Relaxed structures: U2Ni12P7

In U2Ni12P7, one U atom in 4 (18-fold site) was replaced by Nb, La or Hf. All runs used one cell of 42 atoms, in which the atoms and the lattice relaxed.

U2Ni12P7 (P-6), spin-polarized, relaxed in PBEsol:
{"group": "P-6", "cell": {"a": 8.964, "c": 3.628}, "sites": [["Ni", "3j", 0.1797, 0.3916, 0], ["Ni", "3j", 0.3881, 0.2872, 0], ["Ni", "3k", 0.1167, 0.5743, 0.5], ["Ni", "3k", 0.291, 0.0535, 0.5], ["P", "1c", "1/3", "2/3", 0], ["P", "3j", 0.4498, 0.0721, 0], ["P", "3k", 0.0416, 0.7815, 0.5], ["U", "1a", 0, 0, 0], ["U", "1f", "2/3", "1/3", 0.5]]}

U2Ni12P7 (P-6), spin-polarized, relaxed in r2SCAN (doubtful):
{"group": "P-6", "cell": {"a": 9.031, "c": 3.668}, "sites": [["Ni", "3j", 0.1815, 0.3938, 0], ["Ni", "3j", 0.3914, 0.2929, 0], ["Ni", "3k", 0.1215, 0.5758, 0.5], ["Ni", "3k", 0.2854, 0.0488, 0.5], ["P", "1c", "1/3", "2/3", 0], ["P", "3j", 0.4443, 0.0722, 0], ["P", "3k", 0.0401, 0.7766, 0.5], ["U", "1a", 0, 0, 0], ["U", "1f", "2/3", "1/3", 0.5]]}

La substituting for U (18-fold site) in U2Ni12P7 (P-6), 1 in 4, spin-polarized, relaxed in PBEsol:
{"group": "P-6", "cell": {"a": 8.968, "c": 7.336}, "sites": [["La", "1a", 0, 0, 0], ["Ni", "3j", 0.1825, 0.7893, 0], ["Ni", "3j", 0.3934, 0.0992, 0], ["Ni", "3k", 0.1804, 0.7879, 0.5], ["Ni", "3k", 0.3913, 0.1015, 0.5], ["Ni", "6l", 0.1206, 0.5485, 0.2498], ["Ni", "6l", 0.2885, 0.2366, 0.2535], ["P", "1c", "1/3", "2/3", 0], ["P", "1d", "1/3", "2/3", 0.5], ["P", "3j", 0.4442, 0.371, 0], ["P", "3k", 0.4483, 0.3755, 0.5], ["P", "6l", 0.0412, 0.2671, 0.2537], ["U", "1b", 0, 0, 0.5], ["U", "2i", "2/3", "1/3", 0.2485]]}

La substituting for U (18-fold site) in U2Ni12P7 (P-6), 1 in 4, spin-polarized, relaxed in r2SCAN (doubtful):
{"group": "P-6", "cell": {"a": 9.038, "c": 7.407}, "sites": [["La", "1a", 0, 0, 0], ["Ni", "3j", 0.1835, 0.7885, 0], ["Ni", "3j", 0.3952, 0.0971, 0], ["Ni", "3k", 0.1819, 0.7876, 0.5], ["Ni", "3k", 0.3937, 0.0987, 0.5], ["Ni", "6l", 0.1262, 0.5508, 0.2504], ["Ni", "6l", 0.2864, 0.238, 0.253], ["P", "1c", "1/3", "2/3", 0], ["P", "1d", "1/3", "2/3", 0.5], ["P", "3j", 0.4402, 0.367, 0], ["P", "3k", 0.4436, 0.3703, 0.5], ["P", "6l", 0.0398, 0.2692, 0.253], ["U", "1b", 0, 0, 0.5], ["U", "2i", "2/3", "1/3", 0.2487]]}

Hf substituting for U (18-fold site) in U2Ni12P7 (P-6), 1 in 4, spin-polarized, relaxed in PBEsol:
{"group": "P-6", "cell": {"a": 8.935, "c": 7.228}, "sites": [["Hf", "1a", 0, 0, 0], ["Ni", "3j", 0.1786, 0.7883, 0], ["Ni", "3j", 0.3839, 0.0999, 0], ["Ni", "3k", 0.1804, 0.7892, 0.5], ["Ni", "3k", 0.3886, 0.1024, 0.5], ["Ni", "6l", 0.1137, 0.5415, 0.2493], ["Ni", "6l", 0.2842, 0.2337, 0.2484], ["P", "1c", "1/3", "2/3", 0], ["P", "1d", "1/3", "2/3", 0.5], ["P", "3j", 0.4524, 0.3798, 0], ["P", "3k", 0.4481, 0.3775, 0.5], ["P", "6l", 0.041, 0.2582, 0.2487], ["U", "1b", 0, 0, 0.5], ["U", "2i", "2/3", "1/3", 0.2497]]}
